Relaxed structures: BaTiAs2O8

One point defect at a time was put into BaTiAs2O8: O vacancy (site 2 of 3); As vacancy; Ti-on-As antisite. The perfect cell has 36 atoms. Its lattice was held, and the atoms relaxed.

BaTiAs2O8 (C2/m), relaxed in r2SCAN:
{"group": "C2/m", "cell": {"a": 8.373, "b": 5.444, "c": 7.82, "beta": 94.44}, "sites": [["As", "4i", 0.1298, 0.5, 0.2948], ["Ba", "2a", 0, 0, 0], ["O", "4i", 0.1882, 0.5, 0.0968], ["O", "4i", 0.2261, 0, 0.5433], ["O", "8j", 0.0133, 0.2477, 0.3175], ["Ti", "2c", 0, 0, 0.5]]}

A neutral O vacancy (site 2 of 3) in BaTiAs2O8 (C2/m), 36-atom cell, relaxed in r2SCAN:
35
Lattice="-0.5196 0 7.8027 8.3728 0 -0.0923 4.1864 8.1662 -0.0461" pbc="T T T"
Ba 4.32 2.863 0.012
Ba 8.506 5.303 -0.034
O 5.519 0 0.64
O 1.604 2.877 0.749
O 5.791 5.289 0.703
As 9.332 2.765 2.192
As 5.145 5.401 2.238
As 5.064 0 2.252
O 8.389 1.345 2.266
O 4.202 6.821 2.312
O 4.102 1.385 2.449
O 8.303 4.087 2.429
O 8.289 6.781 2.403
O 4.117 4.079 2.475
O 6.298 0 3.376
O 6.229 5.447 3.521
O 2.043 2.72 3.567
Ti -0.15 0 3.797
Ti 3.889 2.662 3.941
Ti 8.075 5.505 3.895
O 9.975 5.456 4.139
O 1.652 0 4.158
O 5.788 2.71 4.185
O 7.964 1.342 5.156
O 3.777 6.825 5.203
O 3.677 1.358 5.311
O 3.701 4.072 5.332
O 7.887 4.094 5.286
O 7.864 6.808 5.265
As 6.949 2.683 5.39
As 2.762 5.483 5.436
As 2.587 0 5.629
O 10.572 5.596 6.912
O 6.385 2.57 6.959
Ba 7.5 0 7.642

A neutral O vacancy (site 2 of 3) in BaTiAs2O8 (C2/m), 36-atom cell, relaxed in PBEsol:
35
Lattice="-0.496 0 7.7411 8.3796 0 -0.0658 4.1898 8.1666 -0.0329" pbc="T T T"
Ba 4.345 2.862 0.043
Ba 8.535 5.305 0.01
O 5.498 0 0.61
O 1.645 2.942 0.725
O 5.834 5.225 0.693
As 5.069 0 2.241
O 8.428 1.337 2.229
As 9.362 2.777 2.192
As 5.173 5.389 2.225
O 4.238 6.83 2.262
O 4.107 1.395 2.443
O 8.306 4.089 2.446
O 8.296 6.771 2.41
O 4.116 4.078 2.479
O 6.335 0 3.345
O 6.247 5.45 3.53
O 2.057 2.717 3.563
Ti -0.123 0 3.738
Ti 3.897 2.665 3.941
Ti 8.087 5.502 3.908
O 1.67 0 4.115
O 9.986 5.453 4.133
O 5.796 2.713 4.166
O 7.998 1.335 5.127
O 3.809 6.832 5.16
O 3.69 1.366 5.309
O 3.706 4.064 5.338
O 7.896 4.103 5.306
O 7.88 6.8 5.276
As 6.964 2.671 5.378
As 2.774 5.495 5.411
As 2.584 0 5.612
O 10.588 5.65 6.919
O 6.398 2.517 6.952
Ba 7.475 0 7.583

A neutral As vacancy in BaTiAs2O8 (C2/m), 36-atom cell, spin-polarized, relaxed in r2SCAN:
35
Lattice="-0.5196 0 7.8027 8.3728 0 -0.0923 4.1864 8.1662 -0.0461" pbc="T T T"
Ba 8.077 0.062 -0.064
Ba 8.402 5.252 -0.06
Ba 4.323 2.784 0.056
O 5.726 5.489 0.7
O 5.597 0.205 0.757
O 1.614 2.752 0.822
As 5.061 5.423 2.234
As 5 0.048 2.303
As 9.405 2.712 2.288
O 8.367 6.734 2.333
O 8.452 1.299 2.416
O 8.323 4.045 2.414
O 4.076 4.106 2.444
O 4.153 6.866 2.448
O 3.981 1.341 2.591
O 6.221 0.038 3.49
O 6.236 5.456 3.463
O 1.982 2.752 3.735
Ti 8.062 5.397 3.763
Ti 12.207 8.164 3.76
Ti 3.869 2.574 4.21
O 5.83 2.777 4.177
O 5.993 7.98 4.208
O 9.872 5.613 4.289
O 7.965 1.354 5.212
O 7.934 4.11 5.244
O 7.627 6.845 5.236
O 3.72 6.893 5.298
O 6.38 7.417 5.326
As 6.954 2.723 5.402
O 3.8 1.561 5.534
O 3.651 4.176 5.459
As 2.696 5.545 5.562
O 6.464 2.698 7.001
O 10.467 5.737 7.012

A neutral As vacancy in BaTiAs2O8 (C2/m), 36-atom cell, spin-polarized, relaxed in PBEsol:
35
Lattice="-0.496 0 7.7411 8.3796 0 -0.0658 4.1898 8.1666 -0.0329" pbc="T T T"
Ba 8.413 5.201 -0.02
Ba 4.359 2.776 0.094
O 5.596 0.259 0.741
O 5.76 5.379 0.686
O 1.665 2.824 0.802
As 5.075 5.4 2.221
As 5.015 0.057 2.298
As 9.45 2.719 2.295
O 8.39 6.726 2.318
O 8.508 1.281 2.376
O 8.329 4.039 2.431
O 4.183 6.872 2.38
O 4.061 4.099 2.473
O 3.978 1.345 2.606
O 6.265 0.037 3.467
O 6.253 5.459 3.462
Ti 12.261 8.155 3.744
O 1.991 2.743 3.75
Ti 8.075 5.4 3.753
Ti 3.878 2.581 4.213
O 5.834 2.792 4.152
O 5.997 7.967 4.169
O 9.876 5.624 4.286
O 7.995 1.348 5.173
O 7.951 4.122 5.243
O 7.611 6.839 5.237
O 3.76 6.887 5.251
O 6.387 7.44 5.313
As 6.972 2.718 5.378
O 3.837 1.568 5.544
O 3.629 4.158 5.485
As 2.699 5.559 5.543
O 6.5 2.668 6.993
O 10.463 5.817 7.015
Ba 7.532 0.077 7.675

A neutral Ti-on-As antisite in BaTiAs2O8 (C2/m), 36-atom cell, spin-polarized, relaxed in r2SCAN:
36
Lattice="-0.5196 0 7.8027 8.3728 0 -0.0923 4.1864 8.1662 -0.0461" pbc="T T T"
Ba 0.126 0 0.069
O 5.773 0 0.713
O 1.488 2.588 0.748
O 5.674 5.578 0.702
As 5.114 0 2.238
As 9.279 2.706 2.21
O 8.342 4.108 2.327
As 5.092 5.46 2.256
O 4.115 1.371 2.405
O 4.156 4.058 2.373
O 8.301 6.795 2.359
O 8.243 1.374 2.453
O 4.056 6.793 2.499
O 2.054 2.717 3.537
O 6.24 5.45 3.491
O 6.159 0 3.556
Ti 8.125 5.462 3.826
Ti 3.939 2.704 3.872
Ti -0.247 0 3.952
O 10.052 5.427 4.008
O 5.865 2.739 4.054
O 1.511 0 4.236
O 7.975 4.032 5.165
O 3.789 4.134 5.211
O 8.018 6.644 5.245
O 7.83 1.322 5.329
O 3.832 1.522 5.292
As 6.9 2.736 5.389
As 2.714 5.431 5.435
O 3.643 6.845 5.375
Ti 2.827 0 5.493
O 6.258 2.903 6.911
O 10.445 5.264 6.865
O 2.236 0 7.116
Ba 3.613 2.749 7.735
Ba 7.799 5.417 7.689

A neutral Ti-on-As antisite in BaTiAs2O8 (C2/m), 36-atom cell, spin-polarized, relaxed in PBEsol:
36
Lattice="-0.496 0 7.7411 8.3796 0 -0.0658 4.1898 8.1666 -0.0329" pbc="T T T"
Ba 0.208 0 0.106
O 5.854 0 0.7
O 1.492 2.499 0.722
O 5.682 5.668 0.689
As 5.157 0 2.218
As 9.297 2.692 2.216
As 5.107 5.475 2.249
O 4.187 4.047 2.323
O 8.377 4.119 2.291
O 8.331 6.788 2.331
O 4.141 1.378 2.364
O 8.242 1.369 2.501
O 4.052 6.798 2.533
O 2.084 2.718 3.512
O 6.274 5.449 3.48
O 6.164 0 3.578
Ti 3.966 2.705 3.837
Ti 8.155 5.462 3.805
Ti 8.117 0 3.9
O 5.885 2.743 4.011
O 10.075 5.423 3.978
O 1.493 0 4.275
O 8.01 4.029 5.131
O 3.82 4.137 5.164
O 8.05 6.639 5.224
O 3.86 1.528 5.257
O 7.804 1.313 5.377
As 6.895 2.755 5.379
As 2.705 5.412 5.412
O 3.615 6.854 5.41
Ti 2.869 0 5.462
O 6.229 3.004 6.891
O 10.419 5.163 6.859
O 2.312 0 7.093
Ba 7.788 5.432 7.626
Ba 3.598 2.735 7.659
